Relaxed structures: NiSi

In NiSi, every Ni atom was replaced by Pd or Pt. Each began in the structure of NiSi, and the atoms and the lattice relaxed within its symmetry.

NiSi (Pmmn), relaxed in optB88-vdW (SIESTA):
{"group": "Pmmn", "origin": 2, "cell": {"a": 3.081, "b": 3.279, "c": 4.74}, "sites": [["Ni", "2a", 0.25, 0.25, 0.3413], ["Si", "2a", 0.25, 0.25, 0.8416]]}

PdSi (Pmmn), relaxed in PBEsol (VASP):
{"group": "Pmmn", "origin": 2, "cell": {"a": 3.317, "b": 3.365, "c": 5.003}, "sites": [["Pd", "2a", 0.25, 0.25, 0.3343], ["Si", "2a", 0.25, 0.25, 0.8423]]}

PdSi (Pmmn), relaxed in r2SCAN (VASP):
{"group": "Pmmn", "origin": 2, "cell": {"a": 3.37, "b": 3.385, "c": 4.988}, "sites": [["Pd", "2a", 0.25, 0.25, 0.6671], ["Si", "2a", 0.25, 0.25, 0.1579]]}

PtSi (P4/nmm), relaxed in PBEsol (VASP):
{"group": "P4/nmm", "origin": 2, "cell": {"a": 3.403, "c": 4.947}, "sites": [["Pt", "2c", 0.25, 0.25, 0.3238], ["Si", "2c", 0.25, 0.25, 0.834]]}

PtSi (P4/nmm), relaxed in optB88-vdW (SIESTA):
{"group": "P4/nmm", "origin": 2, "cell": {"a": 3.481, "c": 5.028}, "sites": [["Pt", "2c", 0.25, 0.25, 0.3178], ["Si", "2c", 0.25, 0.25, 0.8294]]}

PtSi (Pmmn), held on the lattice of NiSi, relaxed in PBEsol (VASP):
{"group": "Pmmn", "origin": 2, "cell": {"a": 2.964, "b": 3.263, "c": 4.677}, "sites": [["Pt", "2a", 0.25, 0.25, 0.3328], ["Si", "2a", 0.25, 0.25, 0.8476]]}
